Relaxed structures: LaPd2Sb2

Films of LaPd2Sb2 with (100) faces were cut to different thicknesses. Each has the bulk's composition, and bare surfaces. Indices refer to the conventional cell of the ordered crystal (P4/nmm). The in-plane lattice was held at the bulk's, and all atoms relaxed.

LaPd2Sb2 (P4/nmm), relaxed in PBE (Quantum ESPRESSO):
{"group": "P4/nmm", "origin": 2, "cell": {"a": 4.697, "c": 10.6}, "sites": [["La", "2c", 0.25, 0.25, 0.2406], ["Pd", "2a", 0.25, 0.75, 0], ["Pd", "2c", 0.25, 0.25, 0.6256], ["Sb", "2b", 0.25, 0.75, 0.5], ["Sb", "2c", 0.25, 0.25, 0.8725]]}

The (100) surface of LaPd2Sb2 (P4/nmm), 7.0 Å film, relaxed in PBE (Quantum ESPRESSO):
15
Lattice="4.6964 0 0 0 10.5987 0 0 0 17.6926" pbc="T T F"
Sb 0 5.49 6.151
Sb 2.348 1.411 6.422
Pd 2.348 4.101 6.485
La 2.348 7.806 6.766
Pd 0 0.192 6.908
La 0 2.596 8.846
Sb 2.348 5.145 8.846
Pd 0 6.315 8.846
Sb 0 9.021 8.846
Pd 2.348 10.581 8.846
Pd 0 0.192 10.785
La 2.348 7.806 10.926
Pd 2.348 4.101 11.208
Sb 2.348 1.411 11.271
Sb 0 5.49 11.542

The (100) surface of LaPd2Sb2 (P4/nmm), 9.4 Å film, relaxed in PBE (Quantum ESPRESSO):
20
Lattice="4.6964 0 0 0 10.5987 0 0 0 20.039" pbc="T T F"
Sb 0 5.425 6.184
Sb 2.348 1.329 6.265
Pd 2.348 4.017 6.575
Pd 0 0.142 6.873
La 2.348 7.944 6.893
La 0 2.638 8.616
Pd 2.348 10.51 8.59
Pd 0 6.571 8.716
Sb 2.348 5.268 8.863
Sb 0 9.219 9.115
Sb 2.348 1.38 10.924
Sb 0 5.33 11.176
Pd 2.348 4.027 11.323
Pd 0 0.089 11.449
La 2.348 7.961 11.422
La 0 2.655 13.146
Pd 2.348 10.456 13.166
Pd 0 6.582 13.464
Sb 0 9.27 13.774
Sb 2.348 5.174 13.855
